Computed properties of Pt2Si3C3Sn2 (R3m)

This crystal was derived from Ge2Si3C3Sn2 (R3m; itself made from SiC by substitution) by replacing Ge by Pt.

Method
rev-vdW-DF2: plane-wave DFT (VASP), gave the structure

Computing times, on virtual CPUs of a shared server
Method | k-points | One run
rev-vdW-DF2 (VASP) | 11×11×11 | 2 min on 8 CPUs
r2SCAN (VASP) | 11×11×11 | 6.1 min on 8 CPUs
One run is the wall time to compute the 10-atom cell from scratch, at fixed geometry with those k-points, plus any analysis of its bands, orbitals and charges, which differs between methods.

The density of states is a broadened average over interpolated bands, and can be 20% or more from the value at the Fermi level itself. The formation energy's elemental references include diamond-cubic C.

Structure
The crystal is trigonal (R3m). Its primitive cell in POSCAR format:
Pt2Si3C3Sn2
1.0
-3.2257 0 0
1.6129 -2.7936 0
1.6129 0.9312 16.6334
C Si Pt Sn
3 3 2 2
Direct
0.2782 0.1391 0.4174
0.7119 0.8559 0.5678
0.9979 0.999 0.9969
0.2036 0.1018 0.3054
0.0714 0.5357 0.6071
0.6368 0.8184 0.4553
0.8146 0.4073 0.2219
0.1668 0.5834 0.7501
0.7058 0.3529 0.0587
0.913 0.9565 0.8695

Properties
Method | Formation energy (eV/atom) | Volume per atom (Å³) | Density of states at E_F (states/eV per atom)
rev-vdW-DF2 | 0.096 | 14.99 | 0.21

It has no band gap in rev-vdW-DF2.

Stability
In rev-vdW-DF2 it is unstable against its elements.